Relaxed structures: Li3SbO4

The amount of S in Li3SbO4 was varied, by putting it in place of one O atom (6-fold site) in cells of 48, 32 and 16 atoms. In each cell the atoms and the lattice relaxed.

Li3SbO4 (P2/c), relaxed in PBEsol (VASP):
{"group": "P2/c", "cell": {"a": 5.124, "b": 6.088, "c": 5.125, "beta": 108.57}, "sites": [["Li", "2e", 0, 0.0729, 0.25], ["Li", "2e", 0, 0.3525, 0.75], ["Li", "2f", 0.5, 0.1111, 0.75], ["O", "4g", 0.2538, 0.1373, 0.0216], ["O", "4g", 0.2742, 0.3972, 0.5062], ["Sb", "2f", 0.5, 0.3556, 0.25]]}

S substituting for O (6-fold site) in Li3SbO4 (P2/c), 4.17% S, relaxed in PBEsol (VASP):
48
Lattice="5.2191 6.1673 0.0148 1.6514 -6.1537 -4.9072 -3.5347 6.1532 -4.9271" pbc="T T T"
Li 3 4.017 -8.677
Sb 0.381 2.259 -8.528
Li 2.718 6.462 -8.42
O 1.285 0.902 -7.425
O 1.167 7.066 -7.449
O -1.233 2.465 -7.289
O 3.942 2.46 -7.324
O 1.094 3.738 -7.335
O 3.752 5.297 -7.186
Li -0.537 0.684 -6.169
Li -0.362 6.815 -6.197
Li 2.106 -0.367 -6.094
Li 4.754 0.716 -6.092
Li 2.091 2.214 -6.102
Sb -0.532 3.975 -6.121
Sb 4.679 3.971 -6.12
Li 2.083 8.338 -6.118
Li 2.114 5.619 -6.022
O 0.385 -0.855 -5.052
O 5.537 -0.828 -5.016
O 0.41 5.28 -5.009
O 0.225 2.466 -4.915
O 5.406 2.495 -4.911
O -2.128 3.667 -4.902
O 3.09 3.752 -4.857
S -2.366 6.835 -4.905
O 0.278 8.683 -4.922
O 3.106 -2.375 -4.82
O 2.937 0.912 -4.752
O 2.928 7.009 -4.79
Li 1.34 -2.219 -3.79
Li 3.761 -0.662 -3.684
Li 1.233 0.469 -3.724
Sb -1.381 2.184 -3.716
Sb 3.841 2.252 -3.658
Li 1.281 3.981 -3.699
Li 3.804 5.491 -3.707
Li 1.295 6.645 -3.61
Li -1.101 5.411 -3.546
O -0.473 0.843 -2.637
O -0.616 3.696 -2.499
O 2.145 -0.898 -2.398
O 2.254 2.52 -2.427
O 4.585 3.767 -2.448
O 2.106 5.326 -2.322
Li 0.266 -0.738 -1.617
Li 0.426 2.268 -1.475
Sb 2.985 3.993 -1.194

S substituting for O (6-fold site) in Li3SbO4 (P2/c), 6.25% S, relaxed in PBEsol (VASP):
32
Lattice="3.5783 0.0203 4.9651 0.0279 6.2375 0.0053 -6.875 -0.0267 4.89" pbc="T T T"
Li -0.411 3.951 1.239
Li -0.614 0.219 1.396
O -2.155 0.87 2.363
O -2.226 3.706 2.429
O 0.648 2.577 2.529
O 0.443 5.383 2.686
Li -3.722 0.634 3.6
Li 1.488 0.716 3.743
Li -1.231 2.233 3.721
Sb -3.784 4.027 3.687
Sb 1.32 4.028 3.769
Li -1.172 5.848 3.796
O -2.85 5.374 4.767
S -5.745 0.733 4.898
O 2.089 2.524 4.932
O -3.021 2.576 4.937
O 2.241 5.342 4.868
O -0.243 3.745 5.014
O -5.346 3.834 4.968
O -0.37 0.908 5.11
Li -1.919 4.048 6.042
Li -2.055 0.49 6.178
Sb 0.552 2.244 6.203
Sb -4.627 2.303 6.169
Li -4.572 5.443 6.213
Li 0.51 5.571 6.18
O -3.725 0.938 7.25
O -3.908 3.819 7.41
O -0.994 2.531 7.473
O -1.106 5.32 7.463
Li -2.832 2.345 8.375
Li -2.963 5.418 8.36

S substituting for O (6-fold site) in Li3SbO4 (P2/c), 12.5% S, relaxed in PBEsol (VASP):
16
Lattice="-5.3128 -0.0412 -0.0814 1.635 -0.0236 -4.9529 -0.0483 -6.5222 -0.0456" pbc="T T T"
Li 1.234 -2.269 -3.882
Sb -1.506 -4.129 -3.838
Li -1.036 -0.708 -3.738
Li -3.938 -5.845 -2.924
O -0.554 -5.414 -2.697
O -0.798 -2.564 -2.658
O -3.103 -3.876 -2.609
O -3.448 -1.15 -2.484
Li 0.279 -3.967 -1.427
Sb -2.411 -2.358 -1.395
Li 0.312 -1.224 -1.223
Li -1.57 -5.738 -1.011
O -1.405 -1.075 -0.32
O -1.599 -3.814 -0.182
O -3.992 -2.671 -0.158
S -4.232 -5.806 -0.107
